Relaxed structures: Ce2Fe12P7

In Ce2Fe12P7, one P atom in 14 (site 1 of 3) was replaced by C, As or Se. All runs used one cell of 42 atoms, in which the atoms and the lattice relaxed.

Ce2Fe12P7 (P-6), relaxed in PBEsol (VASP):
{"group": "P-6", "cell": {"a": 8.878, "c": 3.608}, "sites": [["Ce", "1a", 0, 0, 0], ["Ce", "1d", "1/3", "2/3", 0.5], ["Fe", "3j", 0.0957, 0.7007, 0], ["Fe", "3j", 0.3943, 0.1832, 0], ["Fe", "3k", 0.0477, 0.2795, 0.5], ["Fe", "3k", 0.5516, 0.4323, 0.5], ["P", "1e", "2/3", "1/3", 0], ["P", "3j", 0.0718, 0.4384, 0], ["P", "3k", 0.271, 0.2293, 0.5]]}

Ce2Fe12P7 (P-6), relaxed in r2SCAN (our DFT code):
{"group": "P-6", "cell": {"a": 8.89, "c": 3.64}, "sites": [["Ce", "1a", 0, 0, 0], ["Ce", "1d", "1/3", "2/3", 0.5], ["Fe", "3j", 0.0937, 0.6981, 0], ["Fe", "3j", 0.3947, 0.1833, 0], ["Fe", "3k", 0.0484, 0.2805, 0.5], ["Fe", "3k", 0.5523, 0.4305, 0.5], ["P", "1e", "2/3", "1/3", 0], ["P", "3j", 0.0727, 0.4362, 0], ["P", "3k", 0.2717, 0.2296, 0.5]]}

As substituting for P (site 1 of 3) in Ce2Fe12P7 (P-6), 1 in 14, spin-polarized, relaxed in PBEsol (VASP):
{"group": "P-6", "cell": {"a": 8.932, "c": 7.205}, "sites": [["As", "1e", "2/3", "1/3", 0], ["Ce", "1a", 0, 0, 0], ["Ce", "1b", 0, 0, 0.5], ["Ce", "2h", "1/3", "2/3", 0.2503], ["Fe", "3j", 0.0984, 0.7029, 0], ["Fe", "3j", 0.3848, 0.1788, 0], ["Fe", "3k", 0.0981, 0.7028, 0.5], ["Fe", "3k", 0.3945, 0.184, 0.5], ["Fe", "6l", 0.0485, 0.2793, 0.2506], ["Fe", "6l", 0.547, 0.4369, 0.2531], ["P", "1f", "2/3", "1/3", 0.5], ["P", "3j", 0.0712, 0.4394, 0], ["P", "3k", 0.0706, 0.4388, 0.5], ["P", "6l", 0.2697, 0.2287, 0.2511]]}

Se substituting for P (site 1 of 3) in Ce2Fe12P7 (P-6), 1 in 14, spin-polarized, relaxed in PBEsol (VASP):
{"group": "P-6", "cell": {"a": 8.949, "c": 7.187}, "sites": [["Ce", "1a", 0, 0, 0], ["Ce", "1b", 0, 0, 0.5], ["Ce", "2h", "1/3", "2/3", 0.2504], ["Fe", "3j", 0.0997, 0.396, 0], ["Fe", "3j", 0.3885, 0.2075, 0], ["Fe", "3k", 0.0991, 0.3953, 0.5], ["Fe", "3k", 0.3951, 0.2104, 0.5], ["Fe", "6l", 0.0482, 0.7694, 0.2499], ["Fe", "6l", 0.544, 0.1049, 0.2539], ["P", "1f", "2/3", "1/3", 0.5], ["P", "3j", 0.071, 0.6313, 0], ["P", "3k", 0.0699, 0.6316, 0.5], ["P", "6l", 0.2689, 0.0405, 0.2509], ["Se", "1e", "2/3", "1/3", 0]]}
